Relaxed structures: SrCa2CuF8

One point defect at a time was put into SrCa2CuF8: Cu interstitial; H interstitial. The perfect cell has 36 atoms. Its lattice was held, and the atoms relaxed.

SrCa2CuF8 (P-1), spin-polarized, relaxed in r2SCAN:
{"group": "P-1", "cell": {"a": 3.955, "b": 5.481, "c": 7.741, "alpha": 84.68, "beta": 88.91, "gamma": 85.52}, "sites": [["Ca", "2i", 0.4879, 0.4793, 0.2587], ["Cu", "1b", 0, 0, 0.5], ["F", "2i", 0.0335, 0.3257, 0.7627], ["F", "2i", 0.0571, 0.1801, 0.2842], ["F", "2i", 0.3948, 0.7646, 0.4797], ["F", "2i", 0.495, 0.2622, 0.0172], ["Sr", "1a", 0, 0, 0]]}

SrCa2CuF8 (P-1), spin-polarized, relaxed in PBEsol:
{"group": "P-1", "cell": {"a": 3.946, "b": 5.479, "c": 7.739, "alpha": 84.39, "beta": 88.87, "gamma": 85.55}, "sites": [["Ca", "2i", 0.4864, 0.4786, 0.2573], ["Cu", "1b", 0, 0, 0.5], ["F", "2i", 0.0335, 0.3305, 0.767], ["F", "2i", 0.0598, 0.1764, 0.283], ["F", "2i", 0.3893, 0.7613, 0.4804], ["F", "2i", 0.497, 0.2609, 0.0186], ["Sr", "1a", 0, 0, 0]]}

SrCa2CuF8 (P-1), spin-polarized, relaxed in r2SCAN+D3(BJ)-ATM:
{"group": "P-1", "cell": {"a": 3.94, "b": 5.464, "c": 7.71, "alpha": 84.71, "beta": 88.86, "gamma": 85.38}, "sites": [["Ca", "2i", 0.4896, 0.4794, 0.2591], ["Cu", "1b", 0, 0, 0.5], ["F", "2i", 0.0327, 0.3231, 0.7607], ["F", "2i", 0.0542, 0.1828, 0.2839], ["F", "2i", 0.399, 0.766, 0.4792], ["F", "2i", 0.4931, 0.2627, 0.0165], ["Sr", "1a", 0, 0, 0]]}

A neutral Cu interstitial in SrCa2CuF8 (P-1), 36-atom cell, spin-polarized, relaxed in r2SCAN:
{"group": "P-1", "cell": {"a": 7.005, "b": 8.76, "c": 9.264, "alpha": 70.7, "beta": 87.41, "gamma": 69.14}, "sites": [["Ca", "2i", 0.0552, 0.7495, 0.5921], ["Ca", "2i", 0.2627, 0.2407, 0.7511], ["Ca", "2i", 0.4016, 0.7613, 0.9203], ["Cu", "2i", 0.1394, 0.004, 0.152], ["Cu", "2i", 0.4248, 0.9085, 0.4676], ["F", "2i", 0.0015, 0.4906, 0.2592], ["F", "2i", 0.034, 0.7357, 0.3583], ["F", "2i", 0.062, 0.771, 0.8544], ["F", "2i", 0.1409, 0.9818, 0.3878], ["F", "2i", 0.1629, 0.026, 0.9248], ["F", "2i", 0.2795, 0.2306, 0.4785], ["F", "2i", 0.2976, 0.2618, 0.9804], ["F", "2i", 0.3349, 0.4845, 0.5997], ["F", "2i", 0.3413, 0.5083, 0.0762], ["F", "2i", 0.3639, 0.7565, 0.6659], ["F", "2i", 0.3675, 0.7859, 0.1789], ["F", "2i", 0.4939, 0.9832, 0.7402], ["Sr", "1c", 0, 0.5, 0], ["Sr", "2i", 0.3295, 0.5099, 0.3312]]}

A neutral Cu interstitial in SrCa2CuF8 (P-1), 36-atom cell, spin-polarized, relaxed in PBEsol:
{"group": "P-1", "cell": {"a": 6.996, "b": 8.756, "c": 9.251, "alpha": 70.88, "beta": 87.51, "gamma": 68.96}, "sites": [["Ca", "2i", 0.055, 0.7481, 0.5931], ["Ca", "2i", 0.262, 0.2415, 0.7507], ["Ca", "2i", 0.4013, 0.761, 0.9208], ["Cu", "2i", 0.1385, 0.005, 0.151], ["Cu", "2i", 0.4259, 0.9075, 0.4675], ["F", "2i", 0.0025, 0.4899, 0.2587], ["F", "2i", 0.0332, 0.7333, 0.3612], ["F", "2i", 0.0622, 0.7696, 0.8544], ["F", "2i", 0.1422, 0.9825, 0.3883], ["F", "2i", 0.1645, 0.0267, 0.9237], ["F", "2i", 0.2805, 0.233, 0.4778], ["F", "2i", 0.2989, 0.2651, 0.9781], ["F", "2i", 0.3356, 0.4837, 0.6001], ["F", "2i", 0.3419, 0.5085, 0.0773], ["F", "2i", 0.3635, 0.7569, 0.6647], ["F", "2i", 0.3646, 0.7855, 0.1783], ["F", "2i", 0.4921, 0.9845, 0.7391], ["Sr", "1c", 0, 0.5, 0], ["Sr", "2i", 0.3294, 0.511, 0.3313]]}

A neutral Cu interstitial in SrCa2CuF8 (P-1), 36-atom cell, spin-polarized, relaxed in r2SCAN+D3(BJ)-ATM:
{"group": "P-1", "cell": {"a": 6.989, "b": 8.727, "c": 9.22, "alpha": 70.67, "beta": 87.39, "gamma": 69.12}, "sites": [["Ca", "2i", 0.0555, 0.7496, 0.592], ["Ca", "2i", 0.2632, 0.2402, 0.751], ["Ca", "2i", 0.4019, 0.7613, 0.9205], ["Cu", "2i", 0.1399, 0.004, 0.1523], ["Cu", "2i", 0.4245, 0.9086, 0.4681], ["F", "2i", 0.0014, 0.4912, 0.2595], ["F", "2i", 0.0342, 0.7372, 0.357], ["F", "2i", 0.0625, 0.7706, 0.8541], ["F", "2i", 0.1404, 0.9815, 0.3879], ["F", "2i", 0.1627, 0.0255, 0.925], ["F", "2i", 0.2785, 0.2306, 0.4788], ["F", "2i", 0.2969, 0.2602, 0.9816], ["F", "2i", 0.3347, 0.4851, 0.5998], ["F", "2i", 0.3409, 0.5083, 0.0756], ["F", "2i", 0.3642, 0.7562, 0.6667], ["F", "2i", 0.3696, 0.7856, 0.1793], ["F", "2i", 0.4949, 0.9822, 0.7403], ["Sr", "1c", 0, 0.5, 0], ["Sr", "2i", 0.3295, 0.5098, 0.3312]]}

A neutral H interstitial in SrCa2CuF8 (P-1), 36-atom cell, spin-polarized, relaxed in r2SCAN:
{"group": "P-1", "cell": {"a": 7.005, "b": 8.76, "c": 9.264, "alpha": 70.7, "beta": 87.41, "gamma": 69.14}, "sites": [["Ca", "2i", 0.0921, 0.2444, 0.5752], ["Ca", "2i", 0.2393, 0.7512, 0.7624], ["Ca", "2i", 0.4326, 0.2404, 0.9116], ["Cu", "1a", 0, 0, 0], ["Cu", "2i", 0.2862, 0.9957, 0.3022], ["F", "2i", 0.0188, 0.0234, 0.7612], ["F", "2i", 0.1068, 0.2171, 0.3083], ["F", "2i", 0.1324, 0.2811, 0.7938], ["F", "2i", 0.1711, 0.5116, 0.9086], ["F", "2i", 0.1754, 0.4773, 0.436], ["F", "2i", 0.1984, 0.7774, 0.0198], ["F", "2i", 0.2046, 0.7477, 0.5203], ["F", "2i", 0.3114, 0.0275, 0.0734], ["F", "2i", 0.3524, 0.9886, 0.5505], ["F", "2i", 0.4668, 0.2486, 0.1499], ["F", "2i", 0.4826, 0.2127, 0.6634], ["F", "2i", 0.4973, 0.5118, 0.236], ["H", "1f", 0.5, 0, 0.5], ["Sr", "1h", 0.5, 0.5, 0.5], ["Sr", "2i", 0.1659, 0.4937, 0.1701]]}

A neutral H interstitial in SrCa2CuF8 (P-1), 36-atom cell, spin-polarized, relaxed in PBEsol:
{"group": "P-1", "cell": {"a": 6.996, "b": 8.756, "c": 9.251, "alpha": 70.88, "beta": 87.51, "gamma": 68.96}, "sites": [["Ca", "2i", 0.0895, 0.2456, 0.5748], ["Ca", "2i", 0.2382, 0.7485, 0.7649], ["Ca", "2i", 0.4332, 0.2415, 0.9113], ["Cu", "1a", 0, 0, 0], ["Cu", "2i", 0.2874, 0.9993, 0.2989], ["F", "2i", 0.0204, 0.0237, 0.761], ["F", "2i", 0.1068, 0.2199, 0.3024], ["F", "2i", 0.1345, 0.2843, 0.7904], ["F", "2i", 0.1718, 0.5101, 0.9104], ["F", "2i", 0.1773, 0.4741, 0.4361], ["F", "2i", 0.197, 0.7765, 0.0205], ["F", "2i", 0.2033, 0.741, 0.526], ["F", "2i", 0.3142, 0.0287, 0.0731], ["F", "2i", 0.3477, 0.9918, 0.5455], ["F", "2i", 0.4687, 0.2513, 0.1485], ["F", "2i", 0.4888, 0.2128, 0.6643], ["F", "2i", 0.496, 0.5131, 0.2359], ["H", "1f", 0.5, 0, 0.5], ["Sr", "1h", 0.5, 0.5, 0.5], ["Sr", "2i", 0.1659, 0.4944, 0.1701]]}

A neutral H interstitial in SrCa2CuF8 (P-1), 36-atom cell, spin-polarized, relaxed in r2SCAN+D3(BJ)-ATM:
{"group": "P-1", "cell": {"a": 6.989, "b": 8.727, "c": 9.22, "alpha": 70.67, "beta": 87.39, "gamma": 69.12}, "sites": [["Ca", "2i", 0.0934, 0.2441, 0.5759], ["Ca", "2i", 0.2394, 0.7522, 0.7615], ["Ca", "2i", 0.4327, 0.24, 0.9119], ["Cu", "1a", 0, 0, 0], ["Cu", "2i", 0.2867, 0.9936, 0.3044], ["F", "2i", 0.0188, 0.0233, 0.7627], ["F", "2i", 0.1064, 0.2165, 0.3107], ["F", "2i", 0.1315, 0.2792, 0.7964], ["F", "2i", 0.1706, 0.5122, 0.9078], ["F", "2i", 0.1744, 0.4792, 0.4361], ["F", "2i", 0.2007, 0.7769, 0.0203], ["F", "2i", 0.2048, 0.7511, 0.5172], ["F", "2i", 0.3122, 0.027, 0.0748], ["F", "2i", 0.3535, 0.987, 0.5524], ["F", "2i", 0.4663, 0.2477, 0.1509], ["F", "2i", 0.4776, 0.2137, 0.6618], ["F", "2i", 0.4979, 0.5111, 0.2362], ["H", "1f", 0.5, 0, 0.5], ["Sr", "1h", 0.5, 0.5, 0.5], ["Sr", "2i", 0.1662, 0.4932, 0.1702]]}
